Relaxed structures: Ni8GeSi7

In Ni8GeSi7, every Ni atom was replaced by Co, Ru or Ir. Each began in the structure of Ni8GeSi7, and the atoms and the lattice relaxed within its symmetry.

Ni8GeSi7 (Cm), relaxed in PBEsol (VASP):
{"group": "Cm", "cell": {"a": 11.115, "b": 6.666, "c": 5.175, "beta": 90.07}, "sites": [["Ge", "2a", 0.1693, 0, 0.1824], ["Ni", "2a", 0.0295, 0, 0.5146], ["Ni", "2a", 0.0307, 0.5, 0.5068], ["Ni", "2a", 0.4676, 0.5, 0.0071], ["Ni", "2a", 0.468, 0, 0.0086], ["Ni", "4b", 0.2193, 0.2549, 0.4957], ["Ni", "4b", 0.283, 0.2557, 0.9877], ["Si", "2a", 0.1665, 0.5, 0.1792], ["Si", "2a", 0.3326, 0, 0.6798], ["Si", "2a", 0.334, 0.5, 0.6793], ["Si", "4b", 0.0817, 0.2525, 0.8184], ["Si", "4b", 0.4169, 0.251, 0.3193]]}

Ir8GeSi7 (Cm), held on the lattice of Ni8GeSi7, relaxed in PBEsol (VASP):
{"group": "Cm", "cell": {"a": 11.116, "b": 6.665, "c": 5.176, "beta": 90.07}, "sites": [["Ge", "2a", 0.1885, 0, 0.1688], ["Ir", "2a", 0.0118, 0.5, 0.5164], ["Ir", "2a", 0.0469, 0, 0.5214], ["Ir", "2a", 0.4514, 0, 0.0166], ["Ir", "2a", 0.487, 0.5, 0.0171], ["Ir", "4b", 0.2211, 0.2824, 0.4859], ["Ir", "4b", 0.28, 0.2854, 0.9829], ["Si", "2a", 0.1445, 0.5, 0.1696], ["Si", "2a", 0.3136, 0, 0.6672], ["Si", "2a", 0.3551, 0.5, 0.6675], ["Si", "4b", 0.0826, 0.264, 0.8294], ["Si", "4b", 0.4169, 0.2632, 0.3295]]}
